Relaxed structures: CaBSi

The amount of C in CaBSi was varied, by putting it in place of one B atom in cells of 36, 24 and 12 atoms. In each cell the atoms and the lattice relaxed.

CaBSi (P-6m2), relaxed in rMS-RPBEl (VASP):
{"group": "P-6m2", "cell": {"a": 3.57, "c": 4.45}, "sites": [["B", "1f", "2/3", "1/3", 0.5], ["Ca", "1a", 0, 0, 0], ["Si", "1d", "1/3", "2/3", 0.5]]}

CaBSi (P-6m2), relaxed in HSE06 (our DFT code):
{"group": "P-6m2", "cell": {"a": 3.543, "c": 4.37}, "sites": [["B", "1f", "2/3", "1/3", 0.5], ["Ca", "1a", 0, 0, 0], ["Si", "1d", "1/3", "2/3", 0.5]]}

C substituting for B in CaBSi (P-6m2), 8.33% C, relaxed in r2SCAN (our DFT code):
{"group": "R32", "cell": {"a": 12.222, "c": 13.124}, "sites": [["B", "6c", 0, 0, 0.1658], ["B", "9e", 0, 0.5003, 0.5], ["B", "18f", 0.0033, 0.5007, 0.1669], ["C", "3b", 0, 0, 0.5], ["Ca", "9d", 0, 0.1664, 0], ["Ca", "9d", 0, 0.665, 0], ["Ca", "18f", 0.0008, 0.167, 0.6675], ["Si", "9e", 0, 0.3335, 0.5], ["Si", "9e", 0, 0.838, 0.5], ["Si", "18f", 0.0012, 0.8327, 0.1665]]}

C substituting for B in CaBSi (P-6m2), 8.33% C, relaxed in PBEsol (our DFT code):
{"group": "R32", "cell": {"a": 12.163, "c": 12.944}, "sites": [["B", "6c", 0, 0, 0.166], ["B", "9e", 0, 0.5002, 0.5], ["B", "18f", 0.0034, 0.5008, 0.1668], ["C", "3b", 0, 0, 0.5], ["Ca", "9d", 0, 0.1665, 0], ["Ca", "9d", 0, 0.665, 0], ["Ca", "18f", 0.0007, 0.167, 0.6675], ["Si", "9e", 0, 0.3335, 0.5], ["Si", "9e", 0, 0.8381, 0.5], ["Si", "18f", 0.0012, 0.8327, 0.1664]]}

C substituting for B in CaBSi (P-6m2), 8.33% C, relaxed in rMS-RPBEl (VASP):
{"group": "R32", "cell": {"a": 12.285, "c": 13.386}, "sites": [["B", "6c", 0, 0, 0.1658], ["B", "9e", 0, 0.5003, 0.5], ["B", "18f", 0.0034, 0.5006, 0.1668], ["C", "3b", 0, 0, 0.5], ["Ca", "9d", 0, 0.1663, 0], ["Ca", "9d", 0, 0.6652, 0], ["Ca", "18f", 0.0007, 0.1671, 0.6675], ["Si", "9e", 0, 0.3337, 0.5], ["Si", "9e", 0, 0.8383, 0.5], ["Si", "18f", 0.0012, 0.8327, 0.1666]]}

C substituting for B in CaBSi (P-6m2), 8.33% C, relaxed in HSE06 (our DFT code):
{"group": "R32", "cell": {"a": 12.199, "c": 13.149}, "sites": [["B", "6c", 0, 0, 0.1657], ["B", "9e", 0, 0.5003, 0.5], ["B", "18f", 0.0036, 0.5008, 0.1669], ["C", "3b", 0, 0, 0.5], ["Ca", "9d", 0, 0.1664, 0], ["Ca", "9d", 0, 0.6649, 0], ["Ca", "18f", 0.001, 0.1673, 0.6676], ["Si", "9e", 0, 0.3336, 0.5], ["Si", "9e", 0, 0.8384, 0.5], ["Si", "18f", 0.0013, 0.8326, 0.1666]]}

C substituting for B in CaBSi (P-6m2), 12.5% C, relaxed in r2SCAN (our DFT code):
{"group": "P-6m2", "cell": {"a": 7.042, "c": 8.746}, "sites": [["B", "1b", 0, 0, 0.5], ["B", "3j", 0.0024, 0.5012, 0], ["B", "3k", 0.0004, 0.5002, 0.5], ["C", "1a", 0, 0, 0], ["Ca", "2i", "2/3", "1/3", 0.2484], ["Ca", "6n", 0.1662, 0.3324, 0.2514], ["Si", "1c", "1/3", "2/3", 0], ["Si", "1d", "1/3", "2/3", 0.5], ["Si", "3j", 0.3287, 0.1644, 0], ["Si", "3k", 0.3337, 0.1669, 0.5]]}

C substituting for B in CaBSi (P-6m2), 12.5% C, relaxed in PBEsol (our DFT code):
{"group": "P-6m2", "cell": {"a": 7.008, "c": 8.62}, "sites": [["B", "1b", 0, 0, 0.5], ["B", "3j", 0.002, 0.501, 0], ["B", "3k", 0.0004, 0.5002, 0.5], ["C", "1a", 0, 0, 0], ["Ca", "2i", "2/3", "1/3", 0.2483], ["Ca", "6n", 0.1663, 0.3325, 0.2512], ["Si", "1c", "1/3", "2/3", 0], ["Si", "1d", "1/3", "2/3", 0.5], ["Si", "3j", 0.3284, 0.1642, 0], ["Si", "3k", 0.3338, 0.1669, 0.5]]}

C substituting for B in CaBSi (P-6m2), 12.5% C, relaxed in rMS-RPBEl (VASP):
{"group": "P-6m2", "cell": {"a": 7.081, "c": 8.916}, "sites": [["B", "1b", 0, 0, 0.5], ["B", "3j", 0.0027, 0.5014, 0], ["B", "3k", 0.0003, 0.5001, 0.5], ["C", "1a", 0, 0, 0], ["Ca", "2i", "2/3", "1/3", 0.2467], ["Ca", "6n", 0.1662, 0.3324, 0.2523], ["Si", "1c", "1/3", "2/3", 0], ["Si", "1d", "1/3", "2/3", 0.5], ["Si", "3j", 0.3279, 0.1639, 0], ["Si", "3k", 0.3342, 0.1671, 0.5]]}

C substituting for B in CaBSi (P-6m2), 12.5% C, relaxed in HSE06 (our DFT code):
{"group": "P-6m2", "cell": {"a": 7.026, "c": 8.769}, "sites": [["B", "1b", 0, 0, 0.5], ["B", "3j", 0.0027, 0.5014, 0], ["B", "3k", 0.0004, 0.5002, 0.5], ["C", "1a", 0, 0, 0], ["Ca", "2i", "2/3", "1/3", 0.2486], ["Ca", "6n", 0.1663, 0.3327, 0.2517], ["Si", "1c", "1/3", "2/3", 0], ["Si", "1d", "1/3", "2/3", 0.5], ["Si", "3j", 0.3281, 0.1641, 0], ["Si", "3k", 0.3338, 0.1669, 0.5]]}

C substituting for B in CaBSi (P-6m2), 25% C, relaxed in r2SCAN (our DFT code):
12
Lattice="-3.4885 0 -4.3872 3.4885 0 -4.3872 3.4885 -6.0453 0" pbc="T T T"
Ca 1.744 -3.027 -8.746
B 1.744 -5.05 -6.581
Si 3.516 -4.043 -6.581
B -0.009 -2.007 -6.581
Si 1.744 -0.979 -6.581
Ca 0 -6.041 -4.387
Ca 3.488 -6.041 -4.387
Ca 1.744 -3.027 -4.416
C 1.744 -5.041 -2.194
Si 3.461 -4.043 -2.194
B 0.009 -2.007 -2.194
Si 1.744 -1.01 -2.194

C substituting for B in CaBSi (P-6m2), 25% C, relaxed in PBEsol (our DFT code):
12
Lattice="-3.4732 0 -4.321 3.4732 0 -4.321 3.4732 -6.017 0" pbc="T T T"
Ca 1.737 -3.013 -8.616
B 1.737 -5.024 -6.482
Si 3.501 -4.026 -6.482
B -0.007 -1.998 -6.482
Si 1.737 -0.973 -6.482
Ca 0 -6.014 -4.321
Ca 3.473 -6.014 -4.321
Ca 1.737 -3.013 -4.347
C 1.737 -5.017 -2.161
Si 3.445 -4.026 -2.161
B 0.007 -1.998 -2.161
Si 1.737 -1.005 -2.161

C substituting for B in CaBSi (P-6m2), 25% C, relaxed in rMS-RPBEl (VASP):
12
Lattice="-3.5079 0 -4.4776 3.5079 0 -4.4776 3.5079 -6.0776 0" pbc="T T T"
Ca 1.754 -3.042 -8.924
B 1.754 -5.078 -6.716
Si 3.538 -4.065 -6.716
B -0.011 -2.017 -6.716
Si 1.754 -0.981 -6.716
Ca 0 -6.076 -4.478
Ca 3.508 -6.076 -4.478
Ca 1.754 -3.042 -4.509
C 1.754 -5.066 -2.239
Si 3.478 -4.065 -2.239
B 0.011 -2.017 -2.239
Si 1.754 -1.015 -2.239

C substituting for B in CaBSi (P-6m2), 25% C, relaxed in HSE06 (our DFT code):
12
Lattice="-3.4798 0 -4.3998 3.4798 0 -4.3998 3.4798 -6.0304 0" pbc="T T T"
Ca 1.74 -3.019 -8.769
B 1.74 -5.039 -6.6
Si 3.51 -4.035 -6.6
B -0.01 -2.002 -6.6
Si 1.74 -0.973 -6.6
Ca 0 -6.026 -4.4
Ca 3.48 -6.026 -4.4
Ca 1.74 -3.019 -4.431
C 1.74 -5.029 -2.2
Si 3.449 -4.035 -2.2
B 0.01 -2.002 -2.2
Si 1.74 -1.008 -2.2
